BaTiO2 (R3m)

This crystal was derived from BaHfO2 (R3m; itself made from GdO by substitution) by replacing Hf by Ti.

VASP relaxed the cell in PBE, with PBE PAW potentials (O, Ti_sv, Ba_sv), a 520 eV cutoff, Gaussian smearing of 0.1 eV. A copy was also relaxed with the machine-learned potential SevenNet-0.

Computing times, on virtual CPUs of a shared server
Method | k-points | One run
PBE (VASP) | 11×11×11 | 3.9 min on 2 CPUs
SevenNet-0 | n/a | under 1 s on 1 CPU
One run is the wall time to compute the 4-atom cell from scratch, at fixed geometry with those k-points, plus any analysis of its bands, orbitals and charges, which differs between methods.

A machine-learned potential finds that this structure, once disturbed, distorts and gains at least 246 meV per atom. PBE often misses the gap of magnetic compounds like this one. The Fermi velocity is from interpolated bands, which at times puts it 10 to 20% too low. The density of states is a broadened average over interpolated bands, and can be 20% or more from the value at the Fermi level itself. Bulk BaTiO2 was computed with parallel spins. At its relaxed geometry under PBE, one antiparallel start ends within 15 meV per magnetic atom, so the true order is left open.

Property | Method and value
Formation energy (eV/atom) | PBE gives −2.102, SevenNet-0 gives −2.288
Spin moment per atom (μB) | PBE gives 0.26
Volume per atom (Å³) | PBE gives 18.35, SevenNet-0 gives 18.54
Bulk modulus (GPa) | SevenNet-0 gives 68
Density of states at E_F (states/eV per atom) | PBE gives 0.66
Mean Fermi velocity (10⁵ m/s) | PBE gives 2.3

It has no band gap in PBE.

At 0 K, SevenNet-0 finds it unstable, with imaginary vibration in a supercell of 16 atoms (down to 92i cm⁻¹).

data_BaTiO2
_symmetry_space_group_name_H-M 'R3m'
_symmetry_Int_Tables_number 160
_cell_length_a 3.578
_cell_length_b 3.578
_cell_length_c 19.863
_cell_angle_alpha 90
_cell_angle_beta 90
_cell_angle_gamma 120
loop_
_atom_site_label
_atom_site_fract_x
_atom_site_fract_y
_atom_site_fract_z
O1 0 0 0.1512
O2 0 0 0.5904
Ba1 0 0 0.008
Ti1 0 0 0.5004